Relaxed structures: ZrO2

Films of ZrO2 with (100) faces were cut to different thicknesses. Each has the bulk's composition, and bare surfaces. The in-plane lattice was held at the bulk's, and all atoms relaxed.

The (100) surface of ZrO2 (P42/nmc), 3.6 Å film, relaxed in r2SCAN (VASP):
6
Lattice="3.6033 0 0 0 5.2255 0 0 0 14.7925" pbc="T T F"
O 0 1.394 6.454
O 0 3.832 6.454
Zr 1.802 2.613 6.916
Zr 0 0 7.877
O 1.802 1.219 8.338
O 1.802 4.006 8.338
